Relaxed structures: IrCu11

Biaxial strain was applied to IrCu11 in the (11-20) plane. Positive strain is tensile. Indices refer to the conventional cell of the ordered crystal (P-62m). On the hexagonal axes of the simpler crystal in which Cu and Ir aren't told apart, (11-20) is of the type {10-10}. The atoms and the rest of the lattice relaxed, so that the only stress is the imposed one.

IrCu11 (P-62m), -1.5% biaxial strain in the (11-20) plane, relaxed in r2SCAN (VASP):
{"group": "Amm2", "cell": {"a": 8.243, "b": 7.547, "c": 4.498}, "sites": [["Cu", "2b", 0.5, 0, 0.9952], ["Cu", "4c", 0.2548, 0, 0.6696], ["Cu", "4d", 0, 0.1651, 0.4969], ["Cu", "4e", 0.5, 0.1669, 0.4952], ["Cu", "8f", 0.254, 0.1669, 0.1714], ["Ir", "2a", 0, 0, 0.9959]]}

IrCu11 (P-62m), -1.5% biaxial strain in the (11-20) plane, relaxed in PBEsol (VASP):
{"group": "Amm2", "cell": {"a": 8.212, "b": 7.515, "c": 4.478}, "sites": [["Cu", "2b", 0.5, 0, 0.9956], ["Cu", "4c", 0.2548, 0, 0.67], ["Cu", "4d", 0, 0.1651, 0.4965], ["Cu", "4e", 0.5, 0.1669, 0.4952], ["Cu", "8f", 0.2537, 0.1669, 0.1714], ["Ir", "2a", 0, 0, 0.9957]]}

IrCu11 (P-62m), +1.5% biaxial strain in the (11-20) plane, relaxed in r2SCAN (VASP):
{"group": "Amm2", "cell": {"a": 8.495, "b": 7.777, "c": 4.354}, "sites": [["Cu", "2b", 0.5, 0, 0.9955], ["Cu", "4c", 0.2532, 0, 0.3375], ["Cu", "4d", 0, 0.1683, 0.4953], ["Cu", "4e", 0.5, 0.1666, 0.4951], ["Cu", "8f", 0.2542, 0.1665, 0.8385], ["Ir", "2a", 0, 0, 0.9946]]}

IrCu11 (P-62m), +1.5% biaxial strain in the (11-20) plane, relaxed in PBEsol (VASP):
{"group": "Amm2", "cell": {"a": 8.462, "b": 7.744, "c": 4.337}, "sites": [["Cu", "2b", 0.5, 0, 0.9953], ["Cu", "4c", 0.253, 0, 0.3372], ["Cu", "4d", 0, 0.1683, 0.4957], ["Cu", "4e", 0.5, 0.1666, 0.4951], ["Cu", "8f", 0.254, 0.1664, 0.8384], ["Ir", "2a", 0, 0, 0.9951]]}

IrCu11 (P-62m), +3% biaxial strain in the (11-20) plane, relaxed in r2SCAN (VASP):
{"group": "Amm2", "cell": {"a": 8.62, "b": 7.892, "c": 4.292}, "sites": [["Cu", "2b", 0.5, 0, 0.9904], ["Cu", "4c", 0.2519, 0, 0.3423], ["Cu", "4d", 0, 0.1698, 0.4895], ["Cu", "4e", 0.5, 0.1665, 0.4902], ["Cu", "8f", 0.2545, 0.1662, 0.8443], ["Ir", "2a", 0, 0, 0.9882]]}

IrCu11 (P-62m), +3% biaxial strain in the (11-20) plane, relaxed in PBEsol (VASP):
{"group": "Amm2", "cell": {"a": 8.587, "b": 7.858, "c": 4.279}, "sites": [["Cu", "2b", 0.5, 0, 0.9912], ["Cu", "4c", 0.252, 0, 0.3412], ["Cu", "4d", 0, 0.1697, 0.4911], ["Cu", "4e", 0.5, 0.1666, 0.4908], ["Cu", "8f", 0.2539, 0.1661, 0.8432], ["Ir", "2a", 0, 0, 0.9899]]}

IrCu11 (P-62m), +3% biaxial strain in the (11-20) plane, other dimensions held, relaxed in r2SCAN (VASP):
{"group": "Amm2", "cell": {"a": 8.62, "b": 7.892, "c": 4.424}, "sites": [["Cu", "2b", 0.5, 0, 0.9955], ["Cu", "4c", 0.2525, 0, 0.3357], ["Cu", "4d", 0, 0.1682, 0.4957], ["Cu", "4e", 0.5, 0.1667, 0.4956], ["Cu", "8f", 0.2535, 0.1657, 0.8389], ["Ir", "2a", 0, 0, 0.995]]}

IrCu11 (P-62m), +3% biaxial strain in the (11-20) plane, other dimensions held, relaxed in PBEsol (VASP):
{"group": "Amm2", "cell": {"a": 8.587, "b": 7.858, "c": 4.405}, "sites": [["Cu", "2b", 0.5, 0, 0.9958], ["Cu", "4c", 0.2523, 0, 0.3354], ["Cu", "4d", 0, 0.1682, 0.4963], ["Cu", "4e", 0.5, 0.1666, 0.4957], ["Cu", "8f", 0.2532, 0.1657, 0.8384], ["Ir", "2a", 0, 0, 0.9957]]}
